Relaxed structures: Ca2SeTe

One point defect at a time was put into Ca2SeTe: Ca vacancy (next to 2 Se and 4 Te); Te-on-Se antisite; Se-on-Te antisite. The perfect cell has 32 atoms. Its lattice was held, and the atoms relaxed.

A neutral Ca vacancy (next to 2 Se and 4 Te) in Ca2SeTe (P4/mmm), 32-atom cell, spin-polarized, relaxed in r2SCAN:
{"group": "I4/mmm", "cell": {"a": 12.351, "c": 12.35}, "sites": [["Ca", "2b", 0, 0, 0.5], ["Ca", "4c", 0, 0.5, 0], ["Ca", "8h", 0.2477, 0.2477, 0], ["Ca", "16n", 0, 0.2458, 0.2487], ["Se", "4d", 0, 0.5, 0.25], ["Se", "4e", 0, 0, 0.2635], ["Se", "8f", 0.25, 0.25, 0.25], ["Te", "8i", 0, 0.2449, 0], ["Te", "8j", 0, 0.2515, 0.5]]}

A neutral Ca vacancy (next to 2 Se and 4 Te) in Ca2SeTe (P4/mmm), 32-atom cell, spin-polarized, relaxed in PBEsol:
{"group": "I4/mmm", "cell": {"a": 12.196, "c": 12.196}, "sites": [["Ca", "2b", 0, 0, 0.5], ["Ca", "4c", 0, 0.5, 0], ["Ca", "8h", 0.2478, 0.2478, 0], ["Ca", "16n", 0, 0.246, 0.2488], ["Se", "4d", 0, 0.5, 0.25], ["Se", "4e", 0, 0, 0.2627], ["Se", "8f", 0.25, 0.25, 0.25], ["Te", "8i", 0, 0.2434, 0], ["Te", "8j", 0, 0.2514, 0.5]]}

A neutral Te-on-Se antisite in Ca2SeTe (P4/mmm), 32-atom cell, relaxed in r2SCAN:
{"group": "I4/mmm", "cell": {"a": 12.351, "c": 12.35}, "sites": [["Ca", "4d", 0, 0.5, 0.25], ["Ca", "4e", 0, 0, 0.2584], ["Ca", "8f", 0.25, 0.25, 0.25], ["Ca", "8i", 0, 0.2577, 0], ["Ca", "8j", 0, 0.2499, 0.5], ["Se", "2b", 0, 0, 0.5], ["Se", "4c", 0, 0.5, 0], ["Se", "8h", 0.2486, 0.2486, 0.5], ["Te", "2a", 0, 0, 0], ["Te", "16n", 0, 0.2505, 0.2504]]}

A neutral Te-on-Se antisite in Ca2SeTe (P4/mmm), 32-atom cell, relaxed in PBEsol:
{"group": "I4/mmm", "cell": {"a": 12.196, "c": 12.196}, "sites": [["Ca", "4d", 0, 0.5, 0.25], ["Ca", "4e", 0, 0, 0.2584], ["Ca", "8f", 0.25, 0.25, 0.25], ["Ca", "8i", 0, 0.2577, 0], ["Ca", "8j", 0, 0.25, 0.5], ["Se", "2b", 0, 0, 0.5], ["Se", "4c", 0, 0.5, 0], ["Se", "8h", 0.2488, 0.2488, 0.5], ["Te", "2a", 0, 0, 0], ["Te", "16n", 0, 0.2504, 0.2503]]}

A neutral Se-on-Te antisite in Ca2SeTe (P4/mmm), 32-atom cell, relaxed in r2SCAN:
{"group": "I4/mmm", "cell": {"a": 12.351, "c": 12.35}, "sites": [["Ca", "4d", 0, 0.5, 0.25], ["Ca", "4e", 0, 0, 0.2568], ["Ca", "8f", 0.25, 0.25, 0.25], ["Ca", "8i", 0, 0.2499, 0], ["Ca", "8j", 0, 0.2427, 0.5], ["Se", "2b", 0, 0, 0.5], ["Se", "16n", 0, 0.2489, 0.2512], ["Te", "2a", 0, 0, 0], ["Te", "4c", 0, 0.5, 0], ["Te", "8h", 0.2495, 0.2495, 0.5]]}

A neutral Se-on-Te antisite in Ca2SeTe (P4/mmm), 32-atom cell, relaxed in PBEsol:
{"group": "I4/mmm", "cell": {"a": 12.196, "c": 12.196}, "sites": [["Ca", "4d", 0, 0.5, 0.25], ["Ca", "4e", 0, 0, 0.2568], ["Ca", "8f", 0.25, 0.25, 0.25], ["Ca", "8i", 0, 0.25, 0], ["Ca", "8j", 0, 0.2427, 0.5], ["Se", "2b", 0, 0, 0.5], ["Se", "16n", 0, 0.249, 0.2511], ["Te", "2a", 0, 0, 0], ["Te", "4c", 0, 0.5, 0], ["Te", "8h", 0.2496, 0.2496, 0.5]]}
